Relaxed structures: SnSi2O6

In SnSi2O6, every Sn atom was replaced by Ti, Zr or Hf. Each began in the structure of SnSi2O6, and the atoms and the lattice relaxed within its symmetry.

TiSi2O6 (C222), held on the lattice of SnSi2O6, relaxed in PBEsol (VASP):
{"group": "C222", "cell": {"a": 5.218, "b": 9.552, "c": 5.874}, "sites": [["O", "4h", 0, 0.2184, 0.5], ["O", "8l", 0.1916, 0.3864, 0.1801], ["Si", "4k", 0.25, 0.25, 0.3414], ["Ti", "2b", 0, 0.5, 0]]}
